Magnetic moments of Ba8EuB6N12 (Pm-3m)

The starting structure is Materials Project mp-1228663.

Method
VASP relaxed the atoms and the lattice in PBE+U, with PBE PAW potentials (B, N, Ba_sv_GW, Eu), a 520 eV cutoff, Gaussian smearing of 0.05 eV, U = 6 eV on Eu f and 3×3×3 k-points along the computed cell's own vectors. The spins are collinear and spin–orbit coupling is left out, so no moment has an orbital part. An atom's moment is the part within a sphere round it, so the atoms' moments needn't add up to the cell's.

Computing times, on virtual CPUs of a shared Intel Xeon server
Method | k-points | Work | Runs | Total CPU time
PBE+U (VASP) | 3×3×3 | 1 cell of 27 atoms, relaxed | 2 | 25 min
A total includes any relaxation, mostly from another method's geometry, and further runs for band edges, spin states, other properties or references, whose cells and meshes can differ.

The PBE+U formation energy is against the pure elements, each relaxed by the same method. It includes the fitted corrections of Wang et al. (2021) that the Materials Project uses: −0.361 eV for each N. In a test on known compounds, such values lay typically 0.05 eV per atom from measured enthalpies, and over 0.18 in one case of ten. It doesn't show whether the crystal is stable against other compounds.

Structure
The crystal is cubic, Pm-3m (No. 221), with a = 7.999 Å. These and the sites are of the conventional cell, and the computed one has 27 atoms.

Element | Site | Position | Spin moment in PBE+U (μB)
B | 3d | 0, 0, 1/2 | 0.00
B | 3c | 0, 1/2, 1/2 | 0.00
N | 6f | 0.1686, 1/2, 1/2 | 0.00
N | 6e | 0, 0, 0.3301 | −0.01
Ba | 8g | 0.2621, 0.2621, 0.2621 | 0.00
Eu | 1a | 0, 0, 0 | 6.71

Results
Property | Method and value
Net spin moment of the 27-atom cell | PBE+U gives 7.00 μB
Formation energy | PBE+U gives −1.220 eV/atom
Volume | PBE+U gives 18.96 Å³ per atom

In PBE+U the state given has parallel spins, and a gap at the computed k-points. Its spins started with sizes of 7 μB on Eu. The crystal was relaxed from a start with parallel spins. No other order was tried, so the true one is left open. The relaxation kept the symmetry of the atoms and their starting spins. Any distortions of under 0.02 Å were then averaged out.